Relaxed structures: WCoAl

In WCoAl, every Al atom was replaced by Si, Cu or Ge. Each began in the structure of WCoAl, and the atoms and the lattice relaxed within its symmetry.

WCoAl (P3112), relaxed in BLYP (VASP):
{"group": "P3_112", "cell": {"a": 4.72, "c": 6.568}, "sites": [["Al", "3b", 0.203, 0.4059, "1/6"], ["Co", "3b", 0.2386, 0.1193, 0.5], ["W", "3b", 0.5448, 0.0896, "1/6"]]}

WCoAl (P3112), relaxed in LAK (VASP):
{"group": "P3_112", "cell": {"a": 4.681, "c": 6.508}, "sites": [["Al", "3b", 0.2043, 0.4085, "1/6"], ["Co", "3b", 0.2364, 0.1182, 0.5], ["W", "3b", 0.5446, 0.0892, "1/6"]]}

WCoSi (P3112), unstable to distortion according to a learned potential, relaxed in LDA (Quantum ESPRESSO):
{"group": "P3_112", "cell": {"a": 4.561, "c": 6.178}, "sites": [["Co", "3b", 0.2453, 0.1226, 0.5], ["Si", "3b", 0.1861, 0.3723, "1/6"], ["W", "3b", 0.5267, 0.0534, "1/6"]]}

WCoSi (P3112), unstable to distortion according to a learned potential, relaxed in BLYP (VASP):
{"group": "P3_112", "cell": {"a": 4.739, "c": 6.3}, "sites": [["Co", "3b", 0.2469, 0.1234, 0.5], ["Si", "3b", 0.1817, 0.3634, "1/6"], ["W", "3b", 0.5256, 0.0513, "1/6"]]}

WCoSi (P3112), unstable to distortion according to a learned potential, relaxed in PBEsol (CP2K):
{"group": "P3_112", "cell": {"a": 4.598, "c": 6.229}, "sites": [["Co", "3b", 0.2459, 0.123, 0.5], ["Si", "3b", 0.1873, 0.3746, "1/6"], ["W", "3b", 0.5275, 0.0549, "1/6"]]}

WCoCu (P3112), relaxed in BLYP (VASP):
{"group": "P3_112", "cell": {"a": 4.584, "c": 6.594}, "sites": [["Co", "3b", 0.2263, 0.1132, 0.5], ["Cu", "3b", 0.2107, 0.4214, "1/6"], ["W", "3b", 0.5461, 0.0922, "1/6"]]}

WCoCu (P3112), relaxed in PBEsol (CP2K):
{"group": "P3_112", "cell": {"a": 4.466, "c": 6.446}, "sites": [["Co", "3b", 0.2315, 0.1157, 0.5], ["Cu", "3b", 0.2082, 0.4165, "1/6"], ["W", "3b", 0.5424, 0.0848, "1/6"]]}

WCoGe (P3112), unstable to distortion according to a learned potential, relaxed in BLYP (VASP):
{"group": "P3_112", "cell": {"a": 4.865, "c": 6.395}, "sites": [["Co", "3b", 0.2507, 0.1253, 0.5], ["Ge", "3b", 0.183, 0.3659, "1/6"], ["W", "3b", 0.5366, 0.0733, "1/6"]]}

WCoGe (P3112), unstable to distortion according to a learned potential, relaxed in LAK (VASP):
{"group": "P3_112", "cell": {"a": 4.765, "c": 6.366}, "sites": [["Co", "3b", 0.2475, 0.1237, 0.5], ["Ge", "3b", 0.1871, 0.3742, "1/6"], ["W", "3b", 0.5331, 0.0663, "1/6"]]}

WCoGe (P3112), unstable to distortion according to a learned potential, relaxed in PBEsol (CP2K):
{"group": "P3_112", "cell": {"a": 4.707, "c": 6.336}, "sites": [["Co", "3b", 0.2492, 0.1246, 0.5], ["Ge", "3b", 0.188, 0.376, "1/6"], ["W", "3b", 0.5347, 0.0693, "1/6"]]}

WCoCu (P3112), held on the lattice of WCoAl, relaxed in LDA (Quantum ESPRESSO):
{"group": "P3_112", "cell": {"a": 4.572, "c": 6.395}, "sites": [["Co", "3b", 0.2261, 0.113, 0.5], ["Cu", "3b", 0.2089, 0.4178, "1/6"], ["W", "3b", 0.5446, 0.0893, "1/6"]]}

WCoCu (P3112), held on the lattice of WCoAl, relaxed in BLYP (VASP):
{"group": "P3_112", "cell": {"a": 4.72, "c": 6.568}, "sites": [["Co", "3b", 0.2222, 0.4444, "1/6"], ["Cu", "3b", 0.5454, 0.0907, "1/6"], ["W", "3b", 0.234, 0.117, 0.5]]}

WCoCu (P3112), held on the lattice of WCoAl, relaxed in PBEsol (CP2K):
{"group": "P3_112", "cell": {"a": 4.624, "c": 6.449}, "sites": [["Co", "3b", 0.2269, 0.1134, 0.5], ["Cu", "3b", 0.2097, 0.4193, "1/6"], ["W", "3b", 0.5458, 0.0915, "1/6"]]}
